Relaxed structures: NiO

In NiO, one Ni atom in 14 was replaced by Al, Cu or Sb. All runs used one cell of 28 atoms, in which the atoms and the lattice relaxed.

Al substituting for Ni in NiO (R-3m), 1 in 14, spin-polarized, relaxed in PBEsol (VASP):
{"group": "R-3", "cell": {"a": 7.729, "c": 14.237}, "sites": [["Al", "3a", 0, 0, 0], ["Ni", "3b", 0, 0, 0.5], ["Ni", "18f", 0.047, 0.8077, 0.1677], ["Ni", "18f", 0.0471, 0.8102, 0.6665], ["O", "6c", 0, 0, 0.2502], ["O", "18f", 0.0444, 0.822, 0.9216], ["O", "18f", 0.0483, 0.8091, 0.417]]}

Cu substituting for Ni in NiO (R-3m), 1 in 14, spin-polarized, relaxed in PBEsol (VASP):
{"group": "R-3", "cell": {"a": 7.735, "c": 14.217}, "sites": [["Cu", "3a", 0, 0, 0], ["Ni", "3b", 0, 0, 0.5], ["Ni", "18f", 0.0475, 0.8092, 0.6669], ["Ni", "18f", 0.0491, 0.8112, 0.1659], ["O", "6c", 0, 0, 0.2498], ["O", "18f", 0.0468, 0.8096, 0.4163], ["O", "18f", 0.0479, 0.8033, 0.9141]]}

Sb substituting for Ni in NiO (R-3m), 1 in 14, spin-polarized, relaxed in r2SCAN (VASP) (doubtful):
{"group": "R-3", "cell": {"a": 7.937, "c": 14.639}, "sites": [["Ni", "3b", 0, 0, 0.5], ["Ni", "18f", 0.0403, 0.8112, 0.6673], ["Ni", "18f", 0.0559, 0.8132, 0.168], ["O", "6c", 0, 0, 0.2481], ["O", "18f", 0.0421, 0.8077, 0.4159], ["O", "18f", 0.0503, 0.797, 0.9129], ["Sb", "3a", 0, 0, 0]]}
